Relaxed structures: LaPt3Ga2

Biaxial strain was applied to LaPt3Ga2 in the (0001) plane. Positive strain is tensile. Indices refer to the conventional cell of the ordered crystal (P6/mmm). The atoms and the rest of the lattice relaxed, so that the only stress is the imposed one.

LaPt3Ga2 (P6/mmm), relaxed in WC (GPAW):
{"group": "P6/mmm", "cell": {"a": 5.6, "c": 4.011}, "sites": [["Ga", "2c", "1/3", "2/3", 0], ["La", "1a", 0, 0, 0], ["Pt", "3g", 0, 0.5, 0.5]]}

LaPt3Ga2 (P6/mmm), relaxed in r2SCAN+rVV10 (VASP):
{"group": "P6/mmm", "cell": {"a": 5.621, "c": 3.981}, "sites": [["Ga", "2c", "1/3", "2/3", 0], ["La", "1a", 0, 0, 0], ["Pt", "3g", 0, 0.5, 0.5]]}

LaPt3Ga2 (P6/mmm), +1% biaxial strain in the (0001) plane, relaxed in r2SCAN (VASP):
{"group": "P6/mmm", "cell": {"a": 5.692, "c": 3.965}, "sites": [["Ga", "2c", "1/3", "2/3", 0], ["La", "1a", 0, 0, 0], ["Pt", "3g", 0, 0.5, 0.5]]}

LaPt3Ga2 (P6/mmm), +1% biaxial strain in the (0001) plane, relaxed in PBEsol (VASP):
{"group": "P6/mmm", "cell": {"a": 5.637, "c": 3.967}, "sites": [["Ga", "2c", "1/3", "2/3", 0], ["La", "1a", 0, 0, 0], ["Pt", "3g", 0, 0.5, 0.5]]}

LaPt3Ga2 (P6/mmm), +1% biaxial strain in the (0001) plane, relaxed in WC (GPAW):
{"group": "P6/mmm", "cell": {"a": 5.656, "c": 3.983}, "sites": [["Ga", "2c", "1/3", "2/3", 0], ["La", "1a", 0, 0, 0], ["Pt", "3g", 0, 0.5, 0.5]]}

LaPt3Ga2 (P6/mmm), +1% biaxial strain in the (0001) plane, relaxed in r2SCAN+rVV10 (VASP):
{"group": "P6/mmm", "cell": {"a": 5.677, "c": 3.955}, "sites": [["Ga", "2c", "1/3", "2/3", 0], ["La", "1a", 0, 0, 0], ["Pt", "3g", 0, 0.5, 0.5]]}

LaPt3Ga2 (P6/mmm), +2% biaxial strain in the (0001) plane, relaxed in r2SCAN (VASP):
{"group": "P6/mmm", "cell": {"a": 5.748, "c": 3.936}, "sites": [["Ga", "2c", "1/3", "2/3", 0], ["La", "1a", 0, 0, 0], ["Pt", "3g", 0, 0.5, 0.5]]}

LaPt3Ga2 (P6/mmm), +2% biaxial strain in the (0001) plane, relaxed in PBEsol (VASP):
{"group": "P6/mmm", "cell": {"a": 5.693, "c": 3.938}, "sites": [["Ga", "2c", "1/3", "2/3", 0], ["La", "1a", 0, 0, 0], ["Pt", "3g", 0, 0.5, 0.5]]}

LaPt3Ga2 (P6/mmm), +2% biaxial strain in the (0001) plane, relaxed in WC (GPAW):
{"group": "P6/mmm", "cell": {"a": 5.712, "c": 3.953}, "sites": [["Ga", "2c", "1/3", "2/3", 0], ["La", "1a", 0, 0, 0], ["Pt", "3g", 0, 0.5, 0.5]]}

LaPt3Ga2 (P6/mmm), +2% biaxial strain in the (0001) plane, relaxed in r2SCAN+rVV10 (VASP):
{"group": "P6/mmm", "cell": {"a": 5.733, "c": 3.927}, "sites": [["Ga", "2c", "1/3", "2/3", 0], ["La", "1a", 0, 0, 0], ["Pt", "3g", 0, 0.5, 0.5]]}

LaPt3Ga2 (P6/mmm), +3% biaxial strain in the (0001) plane, relaxed in r2SCAN (VASP):
{"group": "P6/mmm", "cell": {"a": 5.805, "c": 3.909}, "sites": [["Ga", "2c", "1/3", "2/3", 0], ["La", "1a", 0, 0, 0], ["Pt", "3g", 0, 0.5, 0.5]]}

LaPt3Ga2 (P6/mmm), +3% biaxial strain in the (0001) plane, relaxed in PBEsol (VASP):
{"group": "P6/mmm", "cell": {"a": 5.749, "c": 3.91}, "sites": [["Ga", "2c", "1/3", "2/3", 0], ["La", "1a", 0, 0, 0], ["Pt", "3g", 0, 0.5, 0.5]]}

LaPt3Ga2 (P6/mmm), +3% biaxial strain in the (0001) plane, relaxed in WC (GPAW):
{"group": "P6/mmm", "cell": {"a": 5.768, "c": 3.925}, "sites": [["Ga", "2c", "1/3", "2/3", 0], ["La", "1a", 0, 0, 0], ["Pt", "3g", 0, 0.5, 0.5]]}

LaPt3Ga2 (P6/mmm), +3% biaxial strain in the (0001) plane, relaxed in r2SCAN+rVV10 (VASP):
{"group": "P6/mmm", "cell": {"a": 5.79, "c": 3.9}, "sites": [["Ga", "2c", "1/3", "2/3", 0], ["La", "1a", 0, 0, 0], ["Pt", "3g", 0, 0.5, 0.5]]}

LaPt3Ga2 (P6/mmm), +3% biaxial strain in the (0001) plane, other dimensions held, relaxed in r2SCAN (VASP):
{"group": "P6/mmm", "cell": {"a": 5.805, "c": 3.992}, "sites": [["Ga", "2c", "1/3", "2/3", 0], ["La", "1a", 0, 0, 0], ["Pt", "3g", 0, 0.5, 0.5]]}

LaPt3Ga2 (P6/mmm), +3% biaxial strain in the (0001) plane, other dimensions held, relaxed in PBEsol (VASP):
{"group": "P6/mmm", "cell": {"a": 5.749, "c": 3.993}, "sites": [["Ga", "2c", "1/3", "2/3", 0], ["La", "1a", 0, 0, 0], ["Pt", "3g", 0, 0.5, 0.5]]}

LaPt3Ga2 (P6/mmm), +3% biaxial strain in the (0001) plane, other dimensions held, relaxed in WC (GPAW):
{"group": "P6/mmm", "cell": {"a": 5.768, "c": 4.011}, "sites": [["Ga", "2c", "1/3", "2/3", 0], ["La", "1a", 0, 0, 0], ["Pt", "3g", 0, 0.5, 0.5]]}

LaPt3Ga2 (P6/mmm), +3% biaxial strain in the (0001) plane, other dimensions held, relaxed in r2SCAN+rVV10 (VASP):
{"group": "P6/mmm", "cell": {"a": 5.79, "c": 3.981}, "sites": [["Ga", "2c", "1/3", "2/3", 0], ["La", "1a", 0, 0, 0], ["Pt", "3g", 0, 0.5, 0.5]]}
